Relaxed structures: Zr3Te

In Zr3Te, every Zr atom was replaced by Sn or Hf. Each began in the structure of Zr3Te, and the atoms and the lattice relaxed within its symmetry.

Zr3Te (I-4), relaxed in PBEsol:
{"group": "I-4", "cell": {"a": 11.26, "c": 5.595}, "sites": [["Te", "8g", 0.0313, 0.2118, 0.2728], ["Zr", "8g", 0.0187, 0.1413, 0.7717], ["Zr", "8g", 0.0821, 0.6029, 0.9626], ["Zr", "8g", 0.1873, 0.7173, 0.5144]]}

Zr3Te (I-4), relaxed in r2SCAN:
{"group": "I-4", "cell": {"a": 11.395, "c": 5.661}, "sites": [["Te", "8g", 0.0329, 0.2114, 0.2735], ["Zr", "8g", 0.0194, 0.1413, 0.7722], ["Zr", "8g", 0.0822, 0.603, 0.9614], ["Zr", "8g", 0.1857, 0.7171, 0.5127]]}

Zr3Te (I-4), relaxed in HSE06:
{"group": "I-4", "cell": {"a": 11.346, "c": 5.639}, "sites": [["Te", "8g", 0.0329, 0.211, 0.2744], ["Zr", "8g", 0.0189, 0.1415, 0.7731], ["Zr", "8g", 0.0825, 0.6033, 0.9605], ["Zr", "8g", 0.1857, 0.7171, 0.5109]]}

Zr3Te (I-4), relaxed in HISS:
{"group": "I-4", "cell": {"a": 11.349, "c": 5.632}, "sites": [["Te", "8g", 0.0334, 0.2108, 0.2738], ["Zr", "8g", 0.0193, 0.1413, 0.7717], ["Zr", "8g", 0.0829, 0.603, 0.9608], ["Zr", "8g", 0.1851, 0.7172, 0.5095]]}

Sn3Te (I-4), unstable to distortion according to a learned potential, relaxed in PBEsol:
{"group": "I-4", "cell": {"a": 11.911, "c": 6.375}, "sites": [["Sn", "8g", 0.0295, 0.1266, 0.8062], ["Sn", "8g", 0.0302, 0.6223, 0.9576], ["Sn", "8g", 0.2091, 0.7316, 0.6748], ["Te", "8g", 0.0035, 0.7557, 0.3788]]}

Sn3Te (I-4), unstable to distortion according to a learned potential, relaxed in r2SCAN (doubtful: this method may have relaxed the cell to another structure than the given one):
{"group": "I-4", "cell": {"a": 12.927, "c": 6.412}, "sites": [["Sn", "8g", 0.0055, 0.6115, 0.9447], ["Sn", "8g", 0.057, 0.1097, 0.7917], ["Sn", "8g", 0.185, 0.703, 0.7095], ["Te", "8g", 0.0153, 0.7715, 0.4265]]}

Hf3Te (I-4), relaxed in HSE06:
{"group": "I-4", "cell": {"a": 11.238, "c": 5.589}, "sites": [["Hf", "8g", 0.0176, 0.1426, 0.7714], ["Hf", "8g", 0.0833, 0.6026, 0.9553], ["Hf", "8g", 0.1871, 0.7173, 0.5122], ["Te", "8g", 0.0314, 0.2116, 0.2732]]}

Hf3Te (I-4), relaxed in HISS:
{"group": "I-4", "cell": {"a": 11.227, "c": 5.569}, "sites": [["Hf", "8g", 0.018, 0.6421, 0.5195], ["Hf", "8g", 0.0835, 0.1023, 0.7057], ["Hf", "8g", 0.1866, 0.2174, 0.2614], ["Te", "8g", 0.0319, 0.7116, 0.0222]]}
